Relaxed structures: P

In a sheet of pure P, every P atom was replaced by Cl or As. Each began in the structure of P, and the atoms and the in-plane lattice relaxed within its symmetry.

A sheet of P, relaxed in PBE (GPAW):
4
Lattice="3.3064 0 0 0 4.629 0 0 0 15.1736" pbc="T T F"
P 1.653 0.41 6.531
P 0 1.904 6.531
P 0 2.725 8.642
P 1.653 4.219 8.642

A sheet of As, relaxed in PBE (GPAW):
4
Lattice="3.684 0 0 0 4.7613 0 0 0 15.3452" pbc="T T F"
As 1.842 0.339 6.473
As 0 2.041 6.473
As 0 2.72 8.873
As 1.842 4.422 8.873
